Relaxed structures: SrFeO3

The amount of Rh in SrFeO3 was varied, by putting it in place of one Fe atom in cells of 40 and 20 atoms. In each cell the atoms and the lattice relaxed.

SrFeO3 (Pm-3m), spin-polarized, relaxed in AM05 (VASP):
{"group": "Pm-3m", "cell": {"a": 3.8}, "sites": [["Fe", "1b", 0.5, 0.5, 0.5], ["O", "3c", 0, 0.5, 0.5], ["Sr", "1a", 0, 0, 0]]}

SrFeO3 (Pm-3m), spin-polarized, relaxed in OFR2 (VASP):
{"group": "Pm-3m", "cell": {"a": 3.801}, "sites": [["Fe", "1b", 0.5, 0.5, 0.5], ["O", "3c", 0, 0.5, 0.5], ["Sr", "1a", 0, 0, 0]]}

Rh substituting for Fe in SrFeO3 (Pm-3m), 12.5% Rh, spin-polarized, relaxed in PBEsol (our DFT code):
40
Lattice="7.5861 -0.0011 -0.0078 -0.0011 7.5778 -0.0016 -0.0078 -0.0016 7.6245" pbc="T T T"
O 2.086 3.849 1.815
O 3.857 1.701 1.916
Rh 1.897 1.892 1.897
Fe 5.69 1.891 1.893
O 7.523 2.081 1.87
O 5.538 3.794 1.907
O 7.578 5.528 1.894
Fe 1.897 5.68 1.896
Fe 5.69 5.68 1.893
O 3.801 5.832 1.891
O 5.842 7.566 1.878
O 1.708 7.512 1.978
O 5.705 1.877 3.808
Sr 3.801 3.799 3.822
Sr 7.56 3.798 3.829
O 1.898 5.613 3.81
O 5.683 5.693 3.803
Sr 3.803 7.557 3.826
Sr 7.561 7.557 3.834
O 1.871 1.976 3.871
O 1.92 7.558 5.641
Fe 1.893 1.891 5.709
O 3.805 1.919 5.688
Fe 5.686 1.89 5.706
O 7.567 1.862 5.723
O 5.715 3.788 5.692
Fe 1.893 5.68 5.709
O 3.793 5.65 5.709
Fe 5.686 5.679 5.705
O 7.578 5.708 5.701
O 5.657 7.57 5.718
O 1.865 3.801 5.777
O 1.915 1.806 7.548
O 5.667 1.903 7.603
Sr 3.81 3.801 7.576
Sr 7.568 3.802 7.584
O 1.887 5.746 7.607
O 5.688 5.665 7.607
Sr 3.811 7.561 7.58
Sr 7.57 7.56 7.588

Rh substituting for Fe in SrFeO3 (Pm-3m), 25% Rh, spin-polarized, relaxed in PBEsol (our DFT code):
{"group": "Im-3m", "cell": {"a": 7.631}, "sites": [["Fe", "6b", 0, 0, 0.5], ["O", "12d", 0, 0.25, 0.5], ["O", "12e", 0, 0, 0.2579], ["Rh", "2a", 0, 0, 0], ["Sr", "8c", 0.25, 0.25, 0.25]]}

Rh substituting for Fe in SrFeO3 (Pm-3m), 25% Rh, spin-polarized, relaxed in AM05 (VASP):
{"group": "Im-3m", "cell": {"a": 7.66}, "sites": [["Fe", "6b", 0, 0, 0.5], ["O", "12d", 0, 0.25, 0.5], ["O", "12e", 0, 0, 0.2563], ["Rh", "2a", 0, 0, 0], ["Sr", "8c", 0.25, 0.25, 0.25]]}

Rh substituting for Fe in SrFeO3 (Pm-3m), 25% Rh, spin-polarized, relaxed in r2SCAN (our DFT code):
{"group": "Im-3m", "cell": {"a": 7.702}, "sites": [["Fe", "6b", 0, 0, 0.5], ["O", "12d", 0, 0.25, 0.5], ["O", "12e", 0, 0, 0.2561], ["Rh", "2a", 0, 0, 0], ["Sr", "8c", 0.25, 0.25, 0.25]]}

Rh substituting for Fe in SrFeO3 (Pm-3m), 25% Rh, spin-polarized, relaxed in OFR2 (VASP):
{"group": "Im-3m", "cell": {"a": 7.663}, "sites": [["Fe", "6b", 0, 0, 0.5], ["O", "12d", 0, 0.25, 0.5], ["O", "12e", 0, 0, 0.2574], ["Rh", "2a", 0, 0, 0], ["Sr", "8c", 0.25, 0.25, 0.25]]}
